Relaxed structures: B5N2P2As

Hydrostatic pressure was applied to B5N2P2As. The atoms and the lattice relaxed at each pressure.

B5N2P2As (I-4m2), relaxed in r2SCAN (VASP):
{"group": "I-4m2", "cell": {"a": 3.008, "c": 21.31}, "sites": [["As", "2d", 0, 0.5, 0.75], ["B", "2a", 0, 0, 0], ["B", "4e", 0, 0, 0.1896], ["B", "4e", 0, 0, 0.3904], ["N", "4f", 0, 0.5, 0.1499], ["P", "4f", 0, 0.5, 0.5543]]}

B5N2P2As (I-4m2), relaxed in BEEF-vdW (VASP):
{"group": "I-4m2", "cell": {"a": 3.019, "c": 21.435}, "sites": [["As", "2d", 0, 0.5, 0.75], ["B", "2a", 0, 0, 0], ["B", "4e", 0, 0, 0.1894], ["B", "4e", 0, 0, 0.3907], ["N", "4f", 0, 0.5, 0.1496], ["P", "4f", 0, 0.5, 0.5542]]}

B5N2P2As (I-4m2), relaxed in r2SCAN+rVV10 (VASP):
{"group": "I-4m2", "cell": {"a": 3.004, "c": 21.291}, "sites": [["As", "2d", 0, 0.5, 0.75], ["B", "2a", 0, 0, 0], ["B", "4e", 0, 0, 0.1896], ["B", "4e", 0, 0, 0.3904], ["N", "4f", 0, 0.5, 0.1499], ["P", "4f", 0, 0.5, 0.5543]]}

B5N2P2As (I-4m2), at 2.5 GPa, relaxed in r2SCAN (VASP):
{"group": "I-4m2", "cell": {"a": 2.995, "c": 21.234}, "sites": [["As", "2d", 0, 0.5, 0.75], ["B", "2a", 0, 0, 0], ["B", "4e", 0, 0, 0.1895], ["B", "4e", 0, 0, 0.3903], ["N", "4f", 0, 0.5, 0.1499], ["P", "4f", 0, 0.5, 0.5543]]}

B5N2P2As (I-4m2), at 2.5 GPa, relaxed in PBEsol (VASP):
{"group": "I-4m2", "cell": {"a": 2.98, "c": 21.219}, "sites": [["As", "2d", 0, 0.5, 0.75], ["B", "2a", 0, 0, 0], ["B", "4e", 0, 0, 0.1888], ["B", "4e", 0, 0, 0.3896], ["N", "4f", 0, 0.5, 0.1499], ["P", "4f", 0, 0.5, 0.5545]]}

B5N2P2As (I-4m2), at 2.5 GPa, relaxed in BEEF-vdW (VASP):
{"group": "I-4m2", "cell": {"a": 3.006, "c": 21.353}, "sites": [["As", "2d", 0, 0.5, 0.75], ["B", "2a", 0, 0, 0], ["B", "4e", 0, 0, 0.1892], ["B", "4e", 0, 0, 0.3906], ["N", "4f", 0, 0.5, 0.1496], ["P", "4f", 0, 0.5, 0.5542]]}

B5N2P2As (I-4m2), at 2.5 GPa, relaxed in r2SCAN+rVV10 (VASP):
{"group": "I-4m2", "cell": {"a": 2.992, "c": 21.216}, "sites": [["As", "2d", 0, 0.5, 0.75], ["B", "2a", 0, 0, 0], ["B", "4e", 0, 0, 0.1895], ["B", "4e", 0, 0, 0.3903], ["N", "4f", 0, 0.5, 0.1499], ["P", "4f", 0, 0.5, 0.5543]]}

B5N2P2As (I-4m2), at 5 GPa, relaxed in r2SCAN (VASP):
{"group": "I-4m2", "cell": {"a": 2.983, "c": 21.16}, "sites": [["As", "2d", 0, 0.5, 0.75], ["B", "2a", 0, 0, 0], ["B", "4e", 0, 0, 0.1894], ["B", "4e", 0, 0, 0.3902], ["N", "4f", 0, 0.5, 0.1499], ["P", "4f", 0, 0.5, 0.5543]]}

B5N2P2As (I-4m2), at 5 GPa, relaxed in PBEsol (VASP):
{"group": "I-4m2", "cell": {"a": 2.968, "c": 21.147}, "sites": [["As", "2d", 0, 0.5, 0.75], ["B", "2a", 0, 0, 0], ["B", "4e", 0, 0, 0.1887], ["B", "4e", 0, 0, 0.3896], ["N", "4f", 0, 0.5, 0.1499], ["P", "4f", 0, 0.5, 0.5545]]}

B5N2P2As (I-4m2), at 5 GPa, relaxed in BEEF-vdW (VASP):
{"group": "I-4m2", "cell": {"a": 2.993, "c": 21.275}, "sites": [["As", "2d", 0, 0.5, 0.75], ["B", "2a", 0, 0, 0], ["B", "4e", 0, 0, 0.1891], ["B", "4e", 0, 0, 0.3905], ["N", "4f", 0, 0.5, 0.1496], ["P", "4f", 0, 0.5, 0.5542]]}

B5N2P2As (I-4m2), at 5 GPa, relaxed in r2SCAN+rVV10 (VASP):
{"group": "I-4m2", "cell": {"a": 2.98, "c": 21.144}, "sites": [["As", "2d", 0, 0.5, 0.75], ["B", "2a", 0, 0, 0], ["B", "4e", 0, 0, 0.1894], ["B", "4e", 0, 0, 0.3902], ["N", "4f", 0, 0.5, 0.1499], ["P", "4f", 0, 0.5, 0.5543]]}

B5N2P2As (I-4m2), at 7.5 GPa, relaxed in r2SCAN (VASP):
{"group": "I-4m2", "cell": {"a": 2.972, "c": 21.09}, "sites": [["As", "2d", 0, 0.5, 0.75], ["B", "2a", 0, 0, 0], ["B", "4e", 0, 0, 0.1893], ["B", "4e", 0, 0, 0.3901], ["N", "4f", 0, 0.5, 0.1499], ["P", "4f", 0, 0.5, 0.5543]]}

B5N2P2As (I-4m2), at 7.5 GPa, relaxed in PBEsol (VASP):
{"group": "I-4m2", "cell": {"a": 2.957, "c": 21.077}, "sites": [["As", "2d", 0, 0.5, 0.75], ["B", "2a", 0, 0, 0], ["B", "4e", 0, 0, 0.1886], ["B", "4e", 0, 0, 0.3895], ["N", "4f", 0, 0.5, 0.1499], ["P", "4f", 0, 0.5, 0.5545]]}

B5N2P2As (I-4m2), at 7.5 GPa, relaxed in BEEF-vdW (VASP):
{"group": "I-4m2", "cell": {"a": 2.981, "c": 21.2}, "sites": [["As", "2d", 0, 0.5, 0.75], ["B", "2a", 0, 0, 0], ["B", "4e", 0, 0, 0.189], ["B", "4e", 0, 0, 0.3904], ["N", "4f", 0, 0.5, 0.1496], ["P", "4f", 0, 0.5, 0.5542]]}

B5N2P2As (I-4m2), at 7.5 GPa, relaxed in r2SCAN+rVV10 (VASP):
{"group": "I-4m2", "cell": {"a": 2.969, "c": 21.075}, "sites": [["As", "2d", 0, 0.5, 0.75], ["B", "2a", 0, 0, 0], ["B", "4e", 0, 0, 0.1893], ["B", "4e", 0, 0, 0.3901], ["N", "4f", 0, 0.5, 0.1499], ["P", "4f", 0, 0.5, 0.5543]]}
